Computed properties of Sn4ZnSe2Te3 (R3m)

This crystal was derived from Pb4CdSe2Te3 (R3m; itself made from PbTe by substitution) by replacing Pb by Sn, then replacing Cd by Zn.

The geometry is from r2SCAN (VASP, 450 eV cutoff) under symmetry constraints. Single-point runs followed with G0W0@r2SCAN (VASP). Values from PBEsol (VASP) and the machine-learned potential PET-OMAD-S follow a separate relaxation.

Computing times, on virtual CPUs of a shared Intel Xeon server
Method | k-points | One run
r2SCAN (VASP) | 8×8×8 | 3.8 min on 12 CPUs
PBEsol (VASP) | 8×8×8 | 5.7 min on 2 CPUs
HSE06 (VASP) | 5×5×5 | 91 min on 16 CPUs
G0W0@r2SCAN (VASP) | 3×3×3 | 62 min on 16 CPUs
evGW0@r2SCAN (VASP) | 3×3×3 | 68 min on 16 CPUs
PET-OMAD-S | n/a | under 1 s on 1 CPU
One run is the wall time to compute the 10-atom cell from scratch, at fixed geometry with those k-points, plus any analysis of its bands, orbitals and charges, which differs between methods.

A machine-learned potential finds that this structure, once disturbed, distorts and gains at least 49 meV per atom. The G0W0@r2SCAN k-mesh misses a band edge, which was reached by a step of 0.09 eV along the r2SCAN bands. Spin-orbit coupling is left out of the properties listed below, though the crystal holds Te.

The crystal is trigonal (R3m). Its primitive cell in extended XYZ format, in Å:
10
Lattice="2.1578 3.7375 0 -2.1578 3.7375 0 0 -2.4917 18.6933" pbc="T T T"
Se 0 0 0.395
Se 0 4.983 7.475
Zn 0 0 5.179
Te 0 2.492 15.21
Te 0 0 11.188
Te 0 2.492 4.298
Sn 0 0 16.879
Sn 0 4.983 12.85
Sn 0 2.492 8.853
Sn 0 4.983 1.793

Zn has 3 Te at 2.64 Å.

At 0 K, PET-OMAD-S finds it unstable against strain.

Property | r2SCAN | G0W0@r2SCAN | PBEsol | PET-OMAD-S
Band gap (eV) | 0.25 | 0.41 | 0.00 | n/a
Formation energy (eV/atom) | −0.312 | n/a | −0.308 | −0.319
Volume per atom (Å³) | 30.15 | n/a | 27.44 | 27.23

The self-consistent evGW0@r2SCAN in the program VASP gives a band gap of 0.40 eV.